Relaxed structures: PbSnO3

In PbSnO3, every Pb atom was replaced by Ge, Sr or Ba. Each began in the structure of PbSnO3, and the atoms and the lattice relaxed within its symmetry.

BaSnO3 (Cmmm), held on the lattice of PbSnO3, relaxed in PBE (VASP):
{"group": "Cmmm", "cell": {"a": 5.868, "b": 5.928, "c": 4.13}, "sites": [["Ba", "2b", 0, 0.5, 0], ["O", "2a", 0, 0, 0], ["O", "4f", 0.25, 0.25, 0.5], ["Sn", "2d", 0, 0, 0.5]]}
